Crystal record: La2HfZrO7 (Imma)

This crystal was modelled from La2Zr2O7 (Fd-3m) by replacing 50% of the Zr by Hf in an ordered pattern.

Method
We optimised the atoms and lattice with plane-wave PBE in our DFT code, keeping the symmetry. We then ran the hybrid HSE06 (VASP) on the result. For comparison we relaxed it with the machine-learned potential MACE-MPA-0.

Computing times, on virtual CPUs of a shared Intel Xeon (Granite Rapids) server
Method | k-points | One run
PBE (our DFT code) | 3×3×3 | 2.8 min on 1 CPU
r2SCAN (our DFT code) | 3×3×3 | 1.7 min on 1 CPU
HSE06 (VASP) | 2×2×2 | not given
MACE-MPA-0 | n/a | 4.3 s on 1 CPU
One run is the wall time to compute the 22-atom cell from scratch, at fixed geometry with those k-points, plus any analysis of its bands, orbitals and charges, which differs between methods.

Structure
data_La2HfZrO7
_symmetry_space_group_name_H-M 'Imma'
_symmetry_Int_Tables_number 74
_cell_length_a 7.666
_cell_length_b 7.671
_cell_length_c 10.845
_cell_angle_alpha 90
_cell_angle_beta 90
_cell_angle_gamma 90
loop_
_atom_site_label
_atom_site_fract_x
_atom_site_fract_y
_atom_site_fract_z
O1 0 0.25 0.6252
O2 0 0.25 0.3326
O3 0 0.75 0.0795
O4 0.2054 0.0432 0.125
Hf1 0 0 0
Zr1 0.25 0.25 0.25
La1 0 0 0.5
La2 0.25 0.25 0.75

Stability
At 0 K, PBE finds no imaginary vibration at the zone centre.

Properties
Property | PBE | HSE06 | MACE-MPA-0
Band gap (eV) | 4.08 | 5.70 | n/a
Formation energy (eV/atom) | −3.512 | n/a | −3.709
Volume per atom (Å³) | 14.49 | n/a | 14.49
Bulk modulus (GPa) | 159 | n/a | 167
Harmonic-mean hole mass (m_e) | 0.78 | n/a | n/a

In PBE the gap is direct; the valence edge is mainly O p. PBEsol in the program VASP has no result, as it failed a test of convergence.

Experiment
The measured lattice constant a is 10.786 Å (Wang, 2013; on samples of about this composition whose sites are disordered), while PBE gives 10.845 Å for the parent's cell size.